Relaxed structures: Al3InB2N6

The amount of O in Al3InB2N6 was varied, by putting it in place of one N atom (site 4 of 6) in cells of 36 and 12 atoms. In each cell the atoms and the lattice relaxed.

Al3InB2N6 (P1), relaxed in r2SCAN (VASP):
12
Lattice="-0.0057 -0.0002 4.769 0.0154 5.2129 -0.0003 -4.5217 -2.6197 0.0055" pbc="T T T"
B -4.405 -0.878 0.018
N -4.18 -0.859 1.622
N -3.214 2.007 1.869
N -1.658 4.031 1.869
B -3.071 -1.716 2.34
In -1.448 0.891 2.332
Al -4.511 0.795 2.391
N -3.188 -1.637 4.028
N -4.502 0.658 4.265
N -1.338 0.954 4.495
Al -3.06 1.809 4.766
Al -1.546 4.262 4.765

O substituting for N (site 4 of 6) in Al3InB2N6 (P1), 5.56% O, relaxed in r2SCAN (VASP):
36
Lattice="-4.5413 2.5733 4.7864 4.5421 2.6143 4.7647 0.0355 5.2059 -4.7856" pbc="T T T"
Al 0.004 3.441 -2.403
In -1.447 6.096 -2.418
B 1.553 6.089 -2.426
N 1.377 6.197 -0.77
N 0.033 3.272 -0.527
N -1.333 6.139 -0.181
B 0.136 1.759 -0.094
Al -1.553 4.237 0.004
Al 1.485 4.419 -0.01
B 0.136 6.938 0.027
Al 3.017 6.876 -0.008
Al -3.054 7.002 0.001
O 0.509 1.855 1.53
N 0.375 6.949 1.621
N 2.859 6.586 1.842
N -1.668 3.957 1.871
N 1.291 4.58 1.868
N -3.26 7.245 1.868
B -3.084 3.466 2.328
In 3.112 3.516 2.312
In -1.452 6.07 2.301
B 1.469 6.079 2.329
Al -0.01 3.367 2.402
Al 0.033 8.593 2.391
N -3.192 3.563 4.027
N 1.36 6.172 4.023
N 0.025 3.25 4.27
N 0.045 8.47 4.264
N 3.246 3.588 4.52
N -1.329 6.143 4.491
Al -1.548 4.241 4.774
Al 1.469 4.414 4.777
B 0.142 6.94 4.782
N 0.373 6.977 6.384
N 1.231 4.617 6.626
N -1.671 3.991 6.66

O substituting for N (site 4 of 6) in Al3InB2N6 (P1), 5.56% O, relaxed in PBEsol (VASP):
36
Lattice="-4.5433 2.5752 4.7758 4.5417 2.6169 4.7515 0.0372 5.2113 -4.7741" pbc="T T T"
Al 0.004 3.439 -2.401
In -1.448 6.094 -2.416
B 1.544 6.101 -2.416
N 1.367 6.211 -0.78
N 0.037 3.268 -0.517
N -1.317 6.154 -0.196
B 0.14 1.759 -0.082
Al -1.554 4.244 -0.004
Al 1.491 4.427 -0.015
B 0.135 6.939 0.02
Al 3.018 6.885 -0.014
Al -3.051 7.01 -0.01
O 0.506 1.85 1.52
N 0.373 6.944 1.609
N 2.848 6.595 1.844
N -1.679 3.969 1.872
N 1.298 4.588 1.87
N -3.258 7.256 1.865
B -3.089 3.473 2.338
In 3.113 3.518 2.314
In -1.457 6.079 2.297
B 1.462 6.084 2.333
Al -0.012 3.375 2.393
Al 0.032 8.596 2.381
N -3.197 3.573 4.007
N 1.351 6.181 4.002
N 0.027 3.244 4.266
N 0.045 8.466 4.26
N 3.259 3.596 4.516
N -1.314 6.158 4.479
Al -1.547 4.249 4.759
Al 1.474 4.418 4.763
B 0.136 6.939 4.768
N 0.371 6.971 6.363
N -1.682 3.999 6.649
N 1.241 4.623 6.622

O substituting for N (site 4 of 6) in Al3InB2N6 (P1), 16.7% O, relaxed in r2SCAN (VASP):
12
Lattice="0.0081 0.0239 -4.7829 4.5682 -2.5628 0.0055 -0.0412 -5.1963 0.0262" pbc="T T T"
Al 1.432 -5.937 -4.739
Al 3.002 -3.506 -4.75
O 0.527 -3.272 -3.237
N 1.065 -5.704 -2.915
N 2.838 -3.908 -2.914
In 3.033 -6.88 -2.432
Al 4.515 -4.353 -2.369
B 1.474 -4.339 -2.421
N 1.329 -4.189 -0.754
N 0.015 -1.936 -0.515
N 3.214 -6.795 -0.048
B 0.114 -3.428 -0.027

O substituting for N (site 4 of 6) in Al3InB2N6 (P1), 16.7% O, relaxed in PBEsol (VASP):
12
Lattice="0.0148 0.0221 -4.7657 4.5745 -2.5617 -0.0018 -0.0424 -5.1962 0.0243" pbc="T T T"
Al 1.446 -5.938 -4.733
Al 3.012 -3.504 -4.745
O 0.536 -3.286 -3.233
N 1.08 -5.709 -2.9
N 2.837 -3.9 -2.902
In 3.036 -6.879 -2.424
Al 4.521 -4.357 -2.371
B 1.467 -4.332 -2.409
N 1.322 -4.183 -0.765
N 0.017 -1.943 -0.505
N 3.231 -6.787 -0.063
B 0.113 -3.434 -0.025
